Relaxed structures: CdGa2O4

In CdGa2O4, one Ga atom in 8 was replaced by Al, Si or Zn. All runs used one cell of 28 atoms, in which the atoms and the lattice relaxed.

Al substituting for Ga in CdGa2O4 (Fd-3m), 1 in 8, relaxed in PBE (VASP):
{"group": "P2/m", "cell": {"a": 6.148, "b": 6.181, "c": 8.717, "beta": 90.42}, "sites": [["Al", "1g", 0.5, 0, 0.5], ["Cd", "2m", 0.2511, 0, 0.8738], ["Cd", "2n", 0.2469, 0.5, 0.6216], ["Ga", "1b", 0, 0.5, 0], ["Ga", "1c", 0, 0, 0.5], ["Ga", "1e", 0.5, 0.5, 0], ["Ga", "4o", 0.2539, 0.2496, 0.2521], ["O", "2m", 0.0388, 0, 0.2689], ["O", "2m", 0.4702, 0, 0.2763], ["O", "2n", 0.0384, 0.5, 0.2342], ["O", "2n", 0.4668, 0.5, 0.2324], ["O", "4o", 0.2503, 0.285, 0.0188], ["O", "4o", 0.2591, 0.2086, 0.4847]]}

Si substituting for Ga in CdGa2O4 (Fd-3m), 1 in 8, relaxed in PBE (VASP):
{"group": "P2/m", "cell": {"a": 6.144, "b": 6.206, "c": 8.736, "beta": 90.79}, "sites": [["Cd", "2m", 0.2478, 0, 0.8732], ["Cd", "2n", 0.2463, 0.5, 0.6207], ["Ga", "1b", 0, 0.5, 0], ["Ga", "1c", 0, 0, 0.5], ["Ga", "1e", 0.5, 0.5, 0], ["Ga", "4o", 0.2571, 0.2515, 0.252], ["O", "2m", 0.0444, 0, 0.2736], ["O", "2m", 0.4806, 0, 0.2896], ["O", "2n", 0.0422, 0.5, 0.2398], ["O", "2n", 0.4683, 0.5, 0.2328], ["O", "4o", 0.2502, 0.2841, 0.0201], ["O", "4o", 0.2764, 0.2007, 0.4891], ["Si", "1g", 0.5, 0, 0.5]]}

Zn substituting for Ga in CdGa2O4 (Fd-3m), 1 in 8, spin-polarized, relaxed in PBE (VASP):
{"group": "P2/m", "cell": {"a": 6.214, "b": 6.176, "c": 8.788, "beta": 90.53}, "sites": [["Cd", "2m", 0.2515, 0, 0.626], ["Cd", "2n", 0.2549, 0.5, 0.8737], ["Ga", "1a", 0, 0, 0], ["Ga", "1f", 0, 0.5, 0.5], ["Ga", "1h", 0.5, 0.5, 0.5], ["Ga", "4o", 0.2463, 0.2495, 0.2514], ["O", "2m", 0.0318, 0, 0.2328], ["O", "2m", 0.4556, 0, 0.2394], ["O", "2n", 0.0324, 0.5, 0.27], ["O", "2n", 0.4614, 0.5, 0.2687], ["O", "4o", 0.2408, 0.2187, 0.0214], ["O", "4o", 0.2498, 0.2865, 0.4829], ["Zn", "1d", 0.5, 0, 0]]}
